Relaxed structures: Ta5NbMo6

Films of Ta5NbMo6 with (001) faces were cut to different thicknesses. Each has the bulk's composition, and bare surfaces. Indices refer to the conventional cell of the ordered crystal (Immm). On the cubic axes of the simpler crystal in which Nb and Ta aren't told apart, (001) is of the type {110}. The in-plane lattice was held at the bulk's, and all atoms relaxed.

The (001) surface of Ta5NbMo6 (Immm), 6.8 Å film, relaxed in r2SCAN:
12
Lattice="6.4345 0 0 0 4.5543 0 0 0 17.5328" pbc="T T F"
Ta 0 0 6.544
Mo 1.608 2.277 6.52
Mo 4.826 2.277 6.52
Ta 3.217 0 6.56
Mo 1.605 0 8.766
Mo 4.83 0 8.766
Nb 0 2.277 8.766
Ta 3.217 2.277 8.766
Ta 0 0 10.989
Ta 3.217 0 10.973
Mo 1.608 2.277 11.013
Mo 4.826 2.277 11.013

The (001) surface of Ta5NbMo6 (Immm), 6.8 Å film, relaxed in PBEsol:
12
Lattice="6.3928 0 0 0 4.5217 0 0 0 17.5328" pbc="T T F"
Mo 1.597 2.261 6.546
Mo 4.796 2.261 6.546
Ta 0 0 6.554
Ta 3.196 0 6.569
Mo 1.594 0 8.766
Mo 4.799 0 8.766
Nb 0 2.261 8.766
Ta 3.196 2.261 8.766
Ta 0 0 10.979
Ta 3.196 0 10.964
Mo 1.597 2.261 10.987
Mo 4.796 2.261 10.987

The (001) surface of Ta5NbMo6 (Immm), 13.5 Å film, relaxed in r2SCAN:
24
Lattice="6.4345 0 0 0 4.5543 0 0 0 24.3043" pbc="T T F"
Ta 0 0 6.547
Mo 1.608 2.277 6.499
Mo 4.827 2.277 6.499
Ta 3.217 0 6.563
Mo 1.605 0 8.732
Mo 4.829 0 8.732
Nb 0 2.277 8.738
Ta 3.217 2.277 8.738
Ta 0 0 11.037
Ta 3.217 0 11.025
Mo 1.607 2.277 11.014
Mo 4.827 2.277 11.014
Mo 1.61 0 13.29
Mo 4.825 0 13.29
Ta 0 2.277 13.28
Ta 3.217 2.277 13.267
Ta 0 0 15.566
Nb 3.217 0 15.567
Mo 1.612 2.277 15.573
Mo 4.823 2.277 15.573
Ta 0 2.277 17.741
Mo 1.61 0 17.805
Mo 4.825 0 17.805
Ta 3.217 2.277 17.758

The (001) surface of Ta5NbMo6 (Immm), 13.5 Å film, relaxed in PBEsol:
24
Lattice="6.3928 0 0 0 4.5217 0 0 0 24.3043" pbc="T T F"
Mo 1.597 2.261 6.547
Mo 4.796 2.261 6.547
Ta 0 0 6.576
Ta 3.196 0 6.589
Mo 1.595 0 8.755
Mo 4.798 0 8.755
Nb 0 2.261 8.76
Ta 3.196 2.261 8.761
Ta 0 0 11.044
Ta 3.196 0 11.033
Mo 1.597 2.261 11.021
Mo 4.796 2.261 11.021
Mo 1.6 0 13.284
Mo 4.793 0 13.284
Ta 0 2.261 13.271
Ta 3.196 2.261 13.26
Ta 0 0 15.543
Nb 3.196 0 15.544
Mo 1.602 2.261 15.549
Mo 4.791 2.261 15.549
Ta 0 2.261 17.715
Ta 3.196 2.261 17.729
Mo 1.6 0 17.757
Mo 4.793 0 17.757

The (001) surface of Ta5NbMo6 (Immm), 20.3 Å film, relaxed in r2SCAN:
36
Lattice="6.4345 0 0 0 4.5543 0 0 0 31.0759" pbc="T T F"
Ta 0 0 6.524
Ta 3.217 0 6.539
Mo 1.607 2.277 6.475
Mo 4.827 2.277 6.475
Mo 1.605 0 8.708
Mo 4.829 0 8.708
Nb 0 2.277 8.715
Ta 3.217 2.277 8.715
Ta 0 0 11.009
Ta 3.217 0 10.997
Mo 1.608 2.277 10.989
Mo 4.827 2.277 10.989
Ta 3.217 2.277 13.248
Mo 1.61 0 13.266
Mo 4.824 0 13.266
Ta 0 2.277 13.262
Ta 0 0 15.538
Nb 3.217 0 15.538
Mo 1.611 2.277 15.538
Mo 4.824 2.277 15.538
Mo 1.61 0 17.81
Mo 4.824 0 17.81
Ta 0 2.277 17.814
Ta 3.217 2.277 17.828
Ta 0 0 20.067
Ta 3.217 0 20.079
Mo 1.608 2.277 20.086
Mo 4.827 2.277 20.086
Mo 1.605 0 22.367
Mo 4.829 0 22.367
Nb 0 2.277 22.361
Ta 3.217 2.277 22.361
Ta 3.217 0 24.536
Ta 0 0 24.552
Mo 1.607 2.277 24.601
Mo 4.827 2.277 24.601

The (001) surface of Ta5NbMo6 (Immm), 20.3 Å film, relaxed in PBEsol:
36
Lattice="6.3928 0 0 0 4.5217 0 0 0 31.0759" pbc="T T F"
Mo 1.597 2.261 6.546
Mo 4.796 2.261 6.546
Ta 0 0 6.575
Ta 3.196 0 6.588
Mo 1.595 0 8.753
Mo 4.798 0 8.753
Nb 0 2.261 8.759
Ta 3.196 2.261 8.759
Ta 0 0 11.037
Ta 3.196 0 11.026
Mo 1.597 2.261 11.017
Mo 4.796 2.261 11.017
Mo 1.6 0 13.28
Mo 4.793 0 13.28
Ta 0 2.261 13.277
Ta 3.196 2.261 13.266
Ta 0 0 15.538
Nb 3.196 0 15.538
Mo 1.601 2.261 15.538
Mo 4.792 2.261 15.538
Mo 1.6 0 17.795
Mo 4.793 0 17.795
Ta 0 2.261 17.799
Ta 3.196 2.261 17.81
Ta 0 0 20.039
Ta 3.196 0 20.05
Mo 1.597 2.261 20.059
Mo 4.796 2.261 20.059
Mo 1.595 0 22.323
Mo 4.798 0 22.323
Nb 0 2.261 22.317
Ta 3.196 2.261 22.317
Ta 0 0 24.501
Ta 3.196 0 24.488
Mo 1.597 2.261 24.53
Mo 4.796 2.261 24.53
